Relaxed structures: Zn7Se2Te5

In Zn7Se2Te5, one Te atom in 15 (site 5 of 5) was replaced by Cl or Br. All runs used one cell of 42 atoms, in which the atoms and the lattice relaxed.

Zn7Se2Te5 (Cm), relaxed in r2SCAN+D4:
{"group": "Cm", "cell": {"a": 7.31, "b": 4.221, "c": 24.211, "beta": 95.78}, "sites": [["Se", "2a", 0.249, 0, 0.747], ["Se", "2a", 0.3228, 0.5, 0.4683], ["Te", "2a", 0.0356, 0.5, 0.6069], ["Te", "2a", 0.1094, 0, 0.3282], ["Te", "2a", 0.1776, 0.5, 0.033], ["Te", "2a", 0.3935, 0, 0.1806], ["Te", "2a", 0.4618, 0.5, 0.8855], ["Zn", "2a", 0.0731, 0, 0.2192], ["Zn", "2a", 0.1413, 0.5, 0.924], ["Zn", "2a", 0.2151, 0, 0.6454], ["Zn", "2a", 0.2889, 0.5, 0.3668], ["Zn", "2a", 0.3572, 0, 0.0716], ["Zn", "2a", 0.4253, 0.5, 0.7761], ["Zn", "2a", 0.4992, 0, 0.4975]]}

Zn7Se2Te5 (started in Cm), relaxed in HSE06:
{"group": "R3m", "cell": {"a": 4.261, "c": 72.967}, "sites": [["Se", "3a", 0, 0, 0.1773], ["Se", "3a", 0, 0, 0.751], ["Te", "3a", 0, 0, 0.0381], ["Te", "3a", 0, 0, 0.3223], ["Te", "3a", 0, 0, 0.4644], ["Te", "3a", 0, 0, 0.6065], ["Te", "3a", 0, 0, 0.8906], ["Zn", "3a", 0, 0, 0.0746], ["Zn", "3a", 0, 0, 0.2111], ["Zn", "3a", 0, 0, 0.3586], ["Zn", "3a", 0, 0, 0.5008], ["Zn", "3a", 0, 0, 0.6428], ["Zn", "3a", 0, 0, 0.7849], ["Zn", "3a", 0, 0, 0.927]]}

Cl substituting for Te (site 5 of 5) in Zn7Se2Te5 (Cm), 1 in 15, relaxed in r2SCAN:
42
Lattice="6.366 -3.6754 -0.0038 6.3596 3.6642 -0.0019 -2.1331 1.2315 24.1959" pbc="T T T"
Te 4.247 -2.448 0.792
Te 2.119 1.217 0.794
Cl 6.366 1.215 0.887
Zn 6.372 -1.214 1.749
Zn 4.268 2.427 1.743
Zn 8.473 2.425 1.749
Te 6.355 -1.201 4.363
Te 4.25 2.437 4.362
Te 8.453 2.433 4.363
Zn -0.008 0.019 5.325
Zn 4.221 -0.006 5.323
Zn 8.491 -0.012 5.322
Te -0.011 0.011 7.944
Te 4.227 0 7.942
Te 8.477 -0.003 7.941
Zn 4.235 -2.445 8.897
Zn 2.111 1.226 8.898
Zn 6.353 1.223 8.885
Se 4.236 -2.446 11.334
Se 2.112 1.226 11.336
Se 6.354 1.222 11.326
Zn 6.358 -1.224 12.028
Zn 4.235 2.445 12.028
Zn 8.474 2.442 12.028
Te 2.114 -1.221 14.687
Te 6.356 -1.224 14.685
Te 4.232 2.447 14.685
Zn -0.006 0.003 15.615
Zn 4.236 0 15.613
Zn 8.479 -0.005 15.611
Se 4.236 0.001 18.08
Se 8.481 -0.006 18.078
Se 6.353 3.667 18.08
Zn 4.242 -2.45 18.716
Zn 2.118 1.223 18.718
Zn 6.359 1.219 18.717
Te 4.235 -2.438 21.433
Te 2.104 1.223 21.435
Te 6.36 1.218 21.434
Zn 4.234 2.446 22.223
Zn 2.116 -1.22 22.343
Zn 6.357 -1.226 22.341

Cl substituting for Te (site 5 of 5) in Zn7Se2Te5 (Cm), 1 in 15, relaxed in PBEsol:
42
Lattice="6.3185 -3.648 -0.0055 6.3101 3.6336 -0.0028 -2.122 1.2251 24.011" pbc="T T T"
Te 4.216 -2.428 0.775
Te 2.102 1.206 0.778
Cl 6.318 1.204 0.831
Zn 6.325 -1.201 1.725
Zn 4.24 2.403 1.718
Zn 8.404 2.399 1.725
Te 6.304 -1.188 4.322
Te 4.216 2.417 4.32
Te 8.382 2.411 4.322
Zn -0.011 0.023 5.277
Zn 4.185 -0.007 5.274
Zn 8.427 -0.014 5.274
Te -0.015 0.015 7.878
Te 4.189 0.001 7.875
Te 8.409 -0.004 7.874
Zn 4.2 -2.425 8.825
Zn 2.091 1.218 8.828
Zn 6.301 1.213 8.81
Se 6.302 1.213 11.239
Se 4.201 -2.426 11.25
Se 2.093 1.218 11.253
Zn 6.307 -1.214 11.933
Zn 4.201 2.426 11.937
Zn 8.406 2.421 11.933
Te 2.094 -1.21 14.573
Te 6.305 -1.214 14.571
Te 4.196 2.429 14.575
Zn -0.008 0.005 15.501
Zn 4.201 -0.001 15.498
Zn 8.411 -0.005 15.495
Se 4.201 -0.004 17.95
Se 8.41 -0.004 17.947
Se -0.005 0.007 17.952
Zn 2.106 1.217 18.587
Zn 6.303 1.212 18.586
Zn 10.518 1.197 18.582
Te 2.092 1.219 21.273
Te 6.301 1.214 21.271
Te 10.51 1.207 21.267
Zn 4.198 2.427 22.128
Zn 2.097 -1.209 22.164
Zn 6.305 -1.216 22.161

Cl substituting for Te (site 5 of 5) in Zn7Se2Te5 (Cm), 1 in 15, relaxed in r2SCAN+D4:
42
Lattice="6.3398 -3.6603 -0.005 6.3316 3.6461 -0.0025 -2.1276 1.2284 24.0778" pbc="T T T"
Te 4.232 -2.437 0.781
Te 2.11 1.209 0.784
Cl 6.342 1.206 0.834
Zn 6.349 -1.209 1.73
Zn 4.254 2.412 1.721
Zn 8.437 2.408 1.73
Te 6.325 -1.192 4.333
Te 4.23 2.426 4.331
Te 8.411 2.42 4.333
Zn -0.011 0.022 5.293
Zn 4.199 -0.006 5.29
Zn 8.454 -0.013 5.29
Te -0.015 0.013 7.902
Te 4.205 0.001 7.9
Te 8.437 -0.004 7.898
Zn 6.323 1.217 8.838
Zn 4.215 -2.433 8.852
Zn 2.099 1.222 8.854
Se 4.216 -2.434 11.281
Se 2.1 1.222 11.284
Se 6.323 1.217 11.272
Zn 6.329 -1.218 11.968
Zn 4.215 2.434 11.97
Zn 8.435 2.43 11.968
Te 2.102 -1.214 14.616
Te 6.327 -1.218 14.614
Te 4.211 2.436 14.617
Zn -0.008 0.005 15.544
Zn 4.216 0 15.541
Zn 8.441 -0.005 15.539
Se -0.006 0.005 18.001
Se 4.217 -0.002 17.999
Se 8.441 -0.006 17.996
Zn 2.112 1.22 18.636
Zn 6.327 1.215 18.635
Zn 10.555 1.203 18.631
Te 2.101 1.222 21.334
Te 6.324 1.217 21.332
Te 10.547 1.211 21.329
Zn 2.106 -1.214 22.226
Zn 6.328 -1.221 22.224
Zn 4.214 2.435 22.174

Cl substituting for Te (site 5 of 5) in Zn7Se2Te5 (Cm), 1 in 15, relaxed in HSE06:
42
Lattice="6.3958 -3.6926 0.0001 6.3955 3.6921 0.0001 -2.1317 1.2308 24.4015" pbc="T T T"
Te 4.264 -2.462 0.818
Te 2.132 1.231 0.818
Cl 6.396 1.23 1.019
Zn 6.396 -1.21 1.791
Zn 4.283 2.45 1.79
Zn 8.509 2.45 1.791
Te 6.396 -1.215 4.423
Te 4.278 2.453 4.423
Te 8.513 2.453 4.423
Zn 0 0.01 5.385
Zn 4.255 -0.005 5.385
Zn 8.537 -0.006 5.385
Te 0 0.003 8.018
Te 4.261 -0.002 8.019
Te 8.531 -0.002 8.018
Zn 4.264 -2.462 8.978
Zn 2.132 1.23 8.978
Zn 6.397 1.23 8.97
Se 4.264 -2.462 11.431
Se 2.132 1.23 11.431
Se 6.396 1.23 11.426
Zn 6.396 -1.23 12.134
Zn 4.265 2.461 12.129
Zn 8.527 2.46 12.134
Te 2.132 -1.231 14.805
Te 6.396 -1.231 14.805
Te 4.264 2.461 14.799
Zn 4.264 0.002 15.736
Zn 8.53 -0.002 15.737
Zn 6.393 3.691 15.736
Se 4.263 0.008 18.219
Se 8.535 -0.004 18.219
Se 6.388 3.688 18.219
Zn 4.264 -2.451 18.858
Zn 2.122 1.225 18.857
Zn 6.405 1.225 18.857
Te 4.263 -2.429 21.601
Te 2.103 1.215 21.601
Te 6.423 1.215 21.601
Zn 4.263 2.462 22.256
Zn 2.131 -1.23 22.557
Zn 6.395 -1.231 22.557

Br substituting for Te (site 5 of 5) in Zn7Se2Te5 (Cm), 1 in 15, relaxed in r2SCAN:
42
Lattice="6.3798 -3.6834 -0.0065 6.3704 3.6671 -0.0032 -2.1452 1.2385 24.2447" pbc="T T T"
Te 4.255 -2.453 0.78
Te 2.122 1.22 0.783
Br 6.376 1.215 0.829
Zn 6.385 -1.303 1.79
Zn 2.191 -1.2 1.794
Zn 4.206 2.468 1.785
Te 6.363 -1.206 4.395
Te 4.248 2.444 4.396
Te 8.467 2.438 4.395
Zn -0.012 0.022 5.358
Zn 4.225 -0.006 5.355
Zn 8.504 -0.013 5.353
Te -0.017 0.013 7.975
Te 4.231 0.003 7.972
Te 8.486 -0.002 7.97
Zn 4.24 -2.448 8.924
Zn 2.11 1.23 8.927
Zn 6.36 1.225 8.916
Se 4.24 -2.448 11.36
Se 2.111 1.23 11.363
Se 6.361 1.224 11.355
Zn 6.367 -1.227 12.052
Zn 4.238 2.45 12.054
Zn 8.486 2.445 12.052
Te 2.114 -1.221 14.712
Te 6.364 -1.226 14.709
Te 4.235 2.452 14.71
Zn -0.01 0.005 15.638
Zn 4.24 0.001 15.634
Zn 8.492 -0.006 15.631
Se 4.241 0.002 18.102
Se 8.495 -0.008 18.099
Se 6.359 3.671 18.102
Zn 4.248 -2.451 18.729
Zn 2.117 1.224 18.732
Zn 6.37 1.219 18.73
Te 4.24 -2.436 21.452
Te 2.1 1.224 21.455
Te 6.372 1.218 21.452
Zn 4.238 2.45 22.228
Zn 2.117 -1.221 22.363
Zn 6.366 -1.228 22.36

Br substituting for Te (site 5 of 5) in Zn7Se2Te5 (Cm), 1 in 15, relaxed in PBEsol:
42
Lattice="6.3317 -3.6556 -0.0068 6.3223 3.6393 -0.0034 -2.13 1.2298 24.0639" pbc="T T T"
Te 4.223 -2.434 0.768
Te 2.106 1.21 0.772
Br 6.328 1.206 0.807
Zn 6.336 -1.279 1.768
Zn 2.162 -1.197 1.771
Zn 4.182 2.445 1.765
Te 6.315 -1.195 4.358
Te 4.218 2.425 4.359
Te 8.401 2.418 4.358
Zn -0.012 0.023 5.313
Zn 4.192 -0.007 5.31
Zn 8.441 -0.014 5.308
Te -0.017 0.014 7.912
Te 4.198 0.003 7.909
Te 8.422 -0.003 7.907
Zn 6.312 1.216 8.845
Zn 4.207 -2.429 8.855
Zn 2.094 1.221 8.858
Se 4.208 -2.43 11.279
Se 2.095 1.221 11.282
Se 6.312 1.215 11.272
Zn 6.319 -1.217 11.96
Zn 4.206 2.431 11.963
Zn 8.422 2.426 11.96
Te 2.097 -1.211 14.601
Te 6.315 -1.216 14.598
Te 4.202 2.434 14.601
Zn -0.01 0.006 15.524
Zn 4.208 0.001 15.521
Zn 8.427 -0.006 15.517
Se -0.01 0.006 17.977
Se 4.208 0 17.973
Se 8.428 -0.006 17.969
Zn 2.103 1.217 18.601
Zn 6.319 1.212 18.598
Zn 10.538 1.204 18.594
Te 4.207 -2.42 21.291
Te 2.086 1.217 21.295
Te 6.32 1.211 21.291
Zn 4.205 2.432 22.1
Zn 2.1 -1.211 22.195
Zn 6.317 -1.218 22.192

Br substituting for Te (site 5 of 5) in Zn7Se2Te5 (Cm), 1 in 15, relaxed in r2SCAN+D4:
42
Lattice="6.3533 -3.6681 -0.0065 6.3437 3.6515 -0.0033 -2.1365 1.2335 24.1332" pbc="T T T"
Te 4.238 -2.443 0.772
Te 2.114 1.214 0.776
Br 6.35 1.21 0.812
Zn 6.359 -1.292 1.775
Zn 2.178 -1.199 1.779
Zn 4.193 2.455 1.771
Te 6.335 -1.199 4.37
Te 4.23 2.434 4.372
Te 8.428 2.427 4.37
Zn -0.014 0.024 5.331
Zn 4.204 -0.006 5.327
Zn 8.468 -0.013 5.326
Te -0.018 0.014 7.938
Te 4.211 0.004 7.935
Te 8.449 -0.002 7.933
Zn 4.221 -2.437 8.883
Zn 2.099 1.226 8.887
Zn 6.332 1.22 8.875
Se 4.222 -2.438 11.311
Se 2.101 1.225 11.314
Se 6.333 1.22 11.305
Zn 6.339 -1.221 11.996
Zn 4.22 2.44 11.998
Zn 8.45 2.435 11.996
Te 2.105 -1.216 14.646
Te 6.338 -1.221 14.643
Te 4.217 2.441 14.644
Zn -0.01 0.005 15.569
Zn 4.223 0 15.565
Zn 8.457 -0.006 15.562
Se 4.224 0.001 18.023
Se 8.46 -0.008 18.02
Se 6.334 3.656 18.023
Zn 4.232 -2.443 18.646
Zn 2.11 1.219 18.649
Zn 6.344 1.213 18.646
Te 4.223 -2.43 21.353
Te 2.095 1.22 21.356
Te 6.344 1.213 21.352
Zn 4.222 2.438 22.147
Zn 2.109 -1.217 22.257
Zn 6.341 -1.224 22.254

Br substituting for Te (site 5 of 5) in Zn7Se2Te5 (Cm), 1 in 15, relaxed in HSE06:
42
Lattice="6.4073 -3.6992 -0.0003 6.4066 3.698 -0.0001 -2.1366 1.2336 24.3943" pbc="T T T"
Te 4.272 -2.467 0.797
Te 2.136 1.232 0.797
Br 6.408 1.232 0.841
Zn 6.408 -1.293 1.802
Zn 2.188 -1.204 1.802
Zn 4.222 2.493 1.802
Te 6.405 -1.216 4.428
Te 4.283 2.458 4.428
Te 8.526 2.458 4.428
Zn -0.002 0.015 5.389
Zn 4.257 -0.006 5.389
Zn 8.553 -0.007 5.389
Te -0.003 0.004 8.023
Te 4.267 0 8.023
Te 8.542 0 8.023
Zn 4.269 -2.464 8.979
Zn 2.133 1.234 8.979
Zn 6.404 1.234 8.974
Se 4.269 -2.465 11.432
Se 2.133 1.234 11.432
Se 6.405 1.234 11.429
Zn 2.133 -1.232 12.135
Zn 6.405 -1.232 12.135
Zn 4.27 2.466 12.133
Te 2.135 -1.233 14.804
Te 6.407 -1.233 14.804
Te 4.271 2.466 14.801
Zn 4.271 0.001 15.733
Zn 8.544 -0.001 15.733
Zn 6.405 3.698 15.733
Se 4.272 0.003 18.214
Se 8.547 -0.003 18.214
Se 6.404 3.696 18.214
Zn 4.273 -2.463 18.856
Zn 2.134 1.23 18.856
Zn 6.412 1.23 18.856
Te 4.273 -2.451 21.593
Te 2.123 1.224 21.593
Te 6.423 1.223 21.592
Zn 4.273 2.464 22.357
Zn 2.138 -1.234 22.516
Zn 6.409 -1.235 22.515
